Relaxed structures: Mg4GeSn

In Mg4GeSn, every Mg atom was replaced by Be or Sr. Each began in the structure of Mg4GeSn, and the atoms and the lattice relaxed within its symmetry.

Mg4GeSn (R-3m), relaxed in PBEsol (VASP):
{"group": "R-3m", "cell": {"a": 4.638, "c": 22.67}, "sites": [["Ge", "3b", 0, 0, 0.5], ["Mg", "6c", 0, 0, 0.1281], ["Mg", "6c", 0, 0, 0.3786], ["Sn", "3a", 0, 0, 0]]}

Mg4GeSn (R-3m), relaxed in LDA (GPAW):
{"group": "R-3m", "cell": {"a": 4.585, "c": 22.408}, "sites": [["Ge", "3b", 0, 0, 0.5], ["Mg", "6c", 0, 0, 0.128], ["Mg", "6c", 0, 0, 0.3784], ["Sn", "3a", 0, 0, 0]]}

Be4GeSn (R-3m), unstable to distortion according to a learned potential, relaxed in PBEsol (VASP):
{"group": "R-3m", "cell": {"a": 3.899, "c": 19.502}, "sites": [["Be", "6c", 0, 0, 0.1274], ["Be", "6c", 0, 0, 0.3831], ["Ge", "3b", 0, 0, 0.5], ["Sn", "3a", 0, 0, 0]]}

Sr4GeSn (R-3m), relaxed in PBEsol (VASP):
{"group": "R-3m", "cell": {"a": 5.486, "c": 26.801}, "sites": [["Ge", "3b", 0, 0, 0.5], ["Sn", "3a", 0, 0, 0], ["Sr", "6c", 0, 0, 0.1279], ["Sr", "6c", 0, 0, 0.378]]}

Sr4GeSn (R-3m), relaxed in LDA (GPAW):
{"group": "R-3m", "cell": {"a": 5.414, "c": 26.453}, "sites": [["Ge", "3b", 0, 0, 0.5], ["Sn", "3a", 0, 0, 0], ["Sr", "6c", 0, 0, 0.1279], ["Sr", "6c", 0, 0, 0.378]]}
